Tetragonal CdSn2Zn3O6 from first principles

The starting structure is that of SnO (P4/nmm), with 1/2 of the Sn replaced by Zn and 1/6 of the Sn replaced by Cd in one ordered arrangement.

We optimised the atoms and lattice with plane-wave r2SCAN+rVV10 in VASP, keeping the symmetry. We then ran the hybrid HSE06 (VASP) and TASK (VASP) on the result. For comparison we relaxed it with rev-vdW-DF2 (VASP).

Computing times, on virtual CPUs of a shared Intel Xeon server
Method | k-points | One run
r2SCAN+rVV10 (VASP) | 8×8×3 | 4.4 min on 6 CPUs
rev-vdW-DF2 (VASP) | 8×8×3 | 2.3 min on 4 CPUs
MS2 (VASP) | 8×8×3 | 7.6 min on 2 CPUs
TASK (VASP) | 8×8×3 | 17 min on 4 CPUs
HSE06 (VASP) | 8×8×4 | 46 min on 16 CPUs
One run is the wall time to compute the 12-atom cell from scratch, at fixed geometry with those k-points, plus any analysis of its bands, orbitals and charges, which differs between methods. HSE06 (VASP) takes its exact exchange from every second k-point along each axis.

A machine-learned potential finds that this structure, once disturbed, distorts and gains at least 143 meV per atom. TASK is a meta-GGA for band gaps, whose exchange depends strongly on the kinetic energy density, with LDA correlation.

Band gap (eV): r2SCAN+rVV10 gives 0.00, HSE06 gives 0.60, rev-vdW-DF2 gives 0.00, TASK gives 0.23
Formation energy (eV/atom): r2SCAN+rVV10 gives −1.193, rev-vdW-DF2 gives −1.149
Volume per atom (Å³): r2SCAN+rVV10 gives 14.90, rev-vdW-DF2 gives 15.43

It has no band gap in r2SCAN+rVV10.

data_CdSn2Zn3O6
_symmetry_space_group_name_H-M 'P4mm'
_symmetry_Int_Tables_number 99
_cell_length_a 3.924
_cell_length_b 3.924
_cell_length_c 11.612
_cell_angle_alpha 90
_cell_angle_beta 90
_cell_angle_gamma 90
loop_
_atom_site_label
_atom_site_fract_x
_atom_site_fract_y
_atom_site_fract_z
O1 0 0.5 0.0198
O2 0 0.5 0.3688
O3 0 0.5 0.6309
Zn1 0 0 0.0448
Zn2 0 0 0.406
Zn3 0.5 0.5 0.5795
Cd1 0.5 0.5 0.9391
Sn1 0.5 0.5 0.2679
Sn2 0 0 0.7235

Zn has 4 O at 1.98 to 2.05 Å; Cd has 4 O at 2.17 Å; Sn has 4 O at 2.24 to 2.28 Å.